Relaxed structures: MgCo3O4

Films of MgCo3O4 with (100) faces were cut to different thicknesses. Each has the bulk's composition, and bare surfaces. Indices refer to the conventional cell of the ordered crystal (C2/m). On the cubic axes of the simpler crystal in which Mg and Co aren't told apart, (100) is of the type {111}. The in-plane lattice was held at the bulk's, and all atoms relaxed.

The (100) surface of MgCo3O4 (C2/m), 9.5 Å film, spin-polarized, not the ground state, relaxed in PBEsol (Quantum ESPRESSO):
16
Lattice="5.3182 0 0 0 2.8923 0 0 0 22.1641" pbc="T T F"
Co 4.451 1.446 6.828
O 0.221 0 7.462
O 2.815 1.446 7.602
Mg 1.128 1.446 8.63
Co 3.699 0 8.687
O 1.984 0 9.883
O 4.786 1.446 9.917
Co 3.011 1.446 10.921
Co 0.219 0 11.243
O 3.763 0 12.247
O 1.247 1.446 12.281
Mg 2.102 0 13.534
Co 4.849 1.446 13.477
O 0.416 0 14.562
O 3.01 1.446 14.702
Co 4.098 0 15.336

The (100) surface of MgCo3O4 (C2/m), 14.3 Å film, spin-polarized, not the ground state, relaxed in PBEsol (Quantum ESPRESSO):
24
Lattice="5.3182 0 0 0 2.8923 0 0 0 26.9297" pbc="T T F"
Co 4.435 1.446 6.825
O 0.205 0 7.462
O 2.802 1.446 7.61
Mg 1.109 1.446 8.623
Co 3.686 0 8.693
O 1.965 0 9.885
O 4.788 1.446 9.933
Co 3 1.446 10.886
Co 0.233 0 11.249
O 3.811 0 12.265
O 1.256 1.446 12.299
Mg 2.154 0 13.465
Co 4.813 1.446 13.465
O 3.051 1.446 14.631
O 0.496 0 14.665
Co 4.074 0 15.681
Co 1.307 1.446 16.043
O 2.343 0 17.044
O 4.838 1.446 16.996
Co 0.621 0 18.236
Mg 3.198 1.446 18.306
O 1.505 1.446 19.319
O 4.102 0 19.467
Co 5.191 1.446 20.105
